AuInGeO4 (I-4)

AuInGeO4 was modelled from AgInGeO4 (I-4) by replacing Ag by Au.

How was it computed?
We optimised the atoms and lattice with plane-wave PBEsol in our DFT code, keeping the symmetry.

Computing times, on virtual CPUs of a shared Intel Xeon server
Method | k-points | One run
PBEsol (our DFT code) | 10×10×10 | 3 min on 1 CPU
MS-PBEl (VASP) | 10×10×10 | not given
One run is the wall time to compute the 7-atom cell from scratch, at fixed geometry with those k-points, plus any analysis of its bands, orbitals and charges, which differs between methods.

The cell's proportions changed by 30% as it relaxed. A machine-learned potential finds that this structure, once disturbed, distorts and gains at least 50 meV per atom. The density of states is a broadened average over interpolated bands, and can be 20% or more from the value at the Fermi level itself.

Where are the atoms?
The crystal is tetragonal (I-4). Its primitive cell in JSON:
{"lattice_angstrom": [[-2.8766, 2.8766, 3.1978], [2.8766, -2.8766, 3.1978], [2.8766, 2.8766, -3.1978]], "species": ["O", "O", "O", "O", "Ge", "Au", "In"], "fractional": [[0.2297, 0.6983, 0.1331], [0.3017, 0.4347, 0.5313], [0.5653, 0.0966, 0.8669], [0.9034, 0.7703, 0.4687], [0.25, 0.75, 0.5], [0.0, 0.0, 0.0], [0.5, 0.5, 0.0]]}

What does the calculation predict?
Formation energy (eV/atom): PBEsol gives −1.022
Volume per atom (Å³): PBEsol gives 15.12
Density of states at E_F (states/eV per atom): PBEsol gives 0.37
Highest phonon at Γ (cm⁻¹): PBEsol gives 717

It has no band gap in PBEsol, and the states at the Fermi level are mainly Au d and O p. r2SCAN in our DFT code has no result, as it relaxes the crystal to another structure. The hybrid HSE06 in our DFT code has no result, as it relaxes the crystal to another structure.

What is known of its stability?
At 0 K, PBEsol finds it unstable, with imaginary vibration at the zone centre (down to 55i cm⁻¹).